Relaxed structures: RuAsO4

In RuAsO4, every Ru atom was replaced by Fe, Sb or Ir. Each began in the structure of RuAsO4, and the atoms and the lattice relaxed within its symmetry.

RuAsO4 (I41md), relaxed in MS-B86bl (VASP):
{"group": "I4_1md", "cell": {"a": 6.425, "c": 6.077}, "sites": [["As", "4a", 0, 0, 0.2415], ["O", "8b", 0, 0.1935, 0.4794], ["O", "8b", 0, 0.1935, 0.9997], ["Ru", "4a", 0, 0, 0.7511]]}

RuAsO4 (I41md), relaxed in HSE06 (our DFT code):
{"group": "I4_1md", "cell": {"a": 6.305, "c": 5.962}, "sites": [["As", "4a", 0, 0, 0.2382], ["O", "8b", 0, 0.1903, 0.0083], ["O", "8b", 0, 0.1915, 0.4716], ["Ru", "4a", 0, 0, 0.7528]]}

RuAsO4 (I41md), relaxed in HISS (our DFT code):
{"group": "I4_1md", "cell": {"a": 6.264, "c": 5.93}, "sites": [["As", "4a", 0, 0, 0.2374], ["O", "8b", 0, 0.1894, 0.0112], ["O", "8b", 0, 0.1919, 0.469], ["Ru", "4a", 0, 0, 0.7529]]}

FeAsO4 (I41md), spin-polarized, relaxed in MS-B86bl (VASP) (doubtful):
{"group": "I4_1md", "cell": {"a": 6.467, "c": 5.753}, "sites": [["As", "4a", 0, 0, 0.2361], ["Fe", "4a", 0, 0, 0.7488], ["O", "8b", 0, 0.1858, 0.9983], ["O", "8b", 0, 0.188, 0.4847]]}

FeAsO4 (I41md), spin-polarized, relaxed in HSE06 (our DFT code) (doubtful: the run may have ended in a false, metastable or unconverged electronic or spin state):
{"group": "I4_1md", "cell": {"a": 6.13, "c": 5.714}, "sites": [["As", "4a", 0, 0, 0.2348], ["Fe", "4a", 0, 0, 0.7483], ["O", "8b", 0, 0.1908, 0.4816], ["O", "8b", 0, 0.1932, 0.0022]]}

FeAsO4 (I41md), spin-polarized, relaxed in HISS (our DFT code) (doubtful: the run may have ended in a false, metastable or unconverged electronic or spin state):
{"group": "I4_1md", "cell": {"a": 6.092, "c": 5.684}, "sites": [["As", "4a", 0, 0, 0.2348], ["Fe", "4a", 0, 0, 0.7485], ["O", "8b", 0, 0.1915, 0.4803], ["O", "8b", 0, 0.193, 0.0035]]}

SbAsO4 (I41md), unstable to distortion according to a learned potential, relaxed in r2SCAN (our DFT code):
{"group": "I4_1md", "cell": {"a": 6.726, "c": 6.619}, "sites": [["As", "4a", 0, 0, 0.2877], ["O", "8b", 0, 0.1818, 0.5009], ["O", "8b", 0, 0.2015, 0.958], ["Sb", "4a", 0, 0, 0.7453]]}

SbAsO4 (I41md), unstable to distortion according to a learned potential, relaxed in MS-B86bl (VASP):
{"group": "I4_1md", "cell": {"a": 6.789, "c": 6.601}, "sites": [["As", "4a", 0, 0, 0.2777], ["O", "8b", 0, 0.1843, 0.5008], ["O", "8b", 0, 0.1991, 0.9642], ["Sb", "4a", 0, 0, 0.7429]]}

SbAsO4 (I41md), unstable to distortion according to a learned potential, relaxed in HSE06 (our DFT code):
{"group": "I4_1md", "cell": {"a": 6.723, "c": 6.6}, "sites": [["As", "4a", 0, 0, 0.29], ["O", "8b", 0, 0.181, 0.5012], ["O", "8b", 0, 0.2022, 0.9564], ["Sb", "4a", 0, 0, 0.7455]]}

SbAsO4 (I41md), unstable to distortion according to a learned potential, relaxed in HISS (our DFT code):
{"group": "I4_1md", "cell": {"a": 6.684, "c": 6.576}, "sites": [["As", "4a", 0, 0, 0.2936], ["O", "8b", 0, 0.1798, 0.5022], ["O", "8b", 0, 0.2041, 0.9531], ["Sb", "4a", 0, 0, 0.7467]]}

IrAsO4 (I41md), spin-polarized, relaxed in MS-B86bl (VASP):
{"group": "I4_1md", "cell": {"a": 6.468, "c": 6.118}, "sites": [["As", "4a", 0, 0, 0.2403], ["Ir", "4a", 0, 0, 0.746], ["O", "8b", 0, 0.1901, 0.0012], ["O", "8b", 0, 0.193, 0.481]]}

SbAsO4 (I41md), held on the lattice of RuAsO4, relaxed in PBEsol (our DFT code):
{"group": "I4_1md", "cell": {"a": 6.361, "c": 6.039}, "sites": [["As", "4a", 0, 0, 0.2577], ["O", "8b", 0, 0.1947, 0.4999], ["O", "8b", 0, 0.2, 0.976], ["Sb", "4a", 0, 0, 0.7412]]}

SbAsO4 (I41md), held on the lattice of RuAsO4, relaxed in r2SCAN (our DFT code):
{"group": "I4_1md", "cell": {"a": 6.345, "c": 6.013}, "sites": [["As", "4a", 0, 0, 0.2622], ["O", "8b", 0, 0.193, 0.4998], ["O", "8b", 0, 0.2026, 0.9727], ["Sb", "4a", 0, 0, 0.7436]]}

SbAsO4 (I41md), held on the lattice of RuAsO4, relaxed in MS-B86bl (VASP):
{"group": "I4_1md", "cell": {"a": 6.425, "c": 6.078}, "sites": [["As", "4a", 0, 0, 0.258], ["O", "8b", 0, 0.1946, 0.5003], ["O", "8b", 0, 0.2003, 0.9755], ["Sb", "4a", 0, 0, 0.7412]]}

SbAsO4 (I41md), held on the lattice of RuAsO4, relaxed in HSE06 (our DFT code):
{"group": "I4_1md", "cell": {"a": 6.305, "c": 5.962}, "sites": [["As", "4a", 0, 0, 0.2623], ["O", "8b", 0, 0.193, 0.4995], ["O", "8b", 0, 0.2031, 0.9728], ["Sb", "4a", 0, 0, 0.7438]]}

SbAsO4 (I41md), held on the lattice of RuAsO4, relaxed in HISS (our DFT code):
{"group": "I4_1md", "cell": {"a": 6.264, "c": 5.93}, "sites": [["As", "4a", 0, 0, 0.2652], ["O", "8b", 0, 0.1916, 0.4993], ["O", "8b", 0, 0.2047, 0.9707], ["Sb", "4a", 0, 0, 0.7457]]}
